Relaxed structures: TaW3S8

One point defect at a time was put into TaW3S8: S vacancy (site 4 of 4); W vacancy (site 2 of 3). The perfect cell has 24 atoms. Its lattice was held, and the atoms relaxed.

A neutral S vacancy (site 4 of 4) in TaW3S8 (Pmm2), 24-atom cell, relaxed in PBE+D3(BJ) (VASP):
23
Lattice="-6.3846 0 0 3.1923 0 5.5343 0 12.0067 0" pbc="T T T"
W -4.826 -0.001 0.948
W -1.559 -0.001 0.948
S -4.789 4.44 0.941
S -1.595 4.44 0.941
S -4.788 7.57 0.942
S -1.596 7.57 0.942
S -3.192 1.546 1.814
S 0 1.564 1.85
W -3.192 6.001 1.852
W 0 6.002 1.852
S -3.192 10.456 1.86
W -3.192 0.005 3.693
S -3.192 4.416 3.666
S 0 4.416 3.664
S -3.192 7.594 3.664
S 0 7.595 3.664
W 0 12.004 3.65
S -1.565 1.545 4.633
S 1.565 1.545 4.633
Ta -1.596 6.003 4.594
Ta 1.596 6.003 4.594
S -1.607 10.456 4.611
S 1.607 10.456 4.611

A neutral W vacancy (site 2 of 3) in TaW3S8 (Pmm2), 24-atom cell, relaxed in PBE+D3(BJ) (VASP):
{"group": "Amm2", "cell": {"a": 12.007, "b": 6.385, "c": 11.069}, "sites": [["S", "4c", 0.1264, 0, 0.668], ["S", "4c", 0.1293, 0, 0.1651], ["S", "4c", 0.3695, 0, 0.3342], ["S", "4c", 0.3697, 0, 0.8342], ["S", "8f", 0.1295, 0.2455, 0.9195], ["S", "8f", 0.3676, 0.2498, 0.5802], ["Ta", "2b", 0.5, 0, 0.1645], ["Ta", "2b", 0.5, 0, 0.664], ["W", "2a", 0, 0, 0.8411], ["W", "4d", 0, 0.2401, 0.0813], ["W", "4e", 0.5, 0.2498, 0.4164]]}
